Relaxed structures: SnPb3Te4

One point defect at a time was put into SnPb3Te4: Pb-on-Sn antisite; Pb vacancy. The perfect cell has 32 atoms. Its lattice was held, and the atoms relaxed.

A neutral Pb-on-Sn antisite in SnPb3Te4 (Pm-3m), 32-atom cell, relaxed in PBEsol (GPAW):
{"group": "Im-3m", "cell": {"a": 12.778}, "sites": [["Pb", "2a", 0, 0, 0], ["Pb", "24h", 0, 0.2501, 0.2501], ["Sn", "6b", 0, 0, 0.5], ["Te", "8c", 0.25, 0.25, 0.25], ["Te", "12d", 0, 0.25, 0.5], ["Te", "12e", 0, 0, 0.253]]}

A neutral Pb vacancy in SnPb3Te4 (Pm-3m), 32-atom cell, relaxed in PBEsol (GPAW):
{"group": "I4/mmm", "cell": {"a": 12.778, "c": 12.778}, "sites": [["Pb", "2b", 0, 0, 0.5], ["Pb", "4c", 0, 0.5, 0], ["Pb", "16n", 0, 0.2479, 0.2481], ["Sn", "8h", 0.2472, 0.2472, 0], ["Te", "4d", 0, 0.5, 0.25], ["Te", "4e", 0, 0, 0.2491], ["Te", "8f", 0.25, 0.25, 0.25], ["Te", "8i", 0, 0.2478, 0], ["Te", "8j", 0, 0.25, 0.5]]}
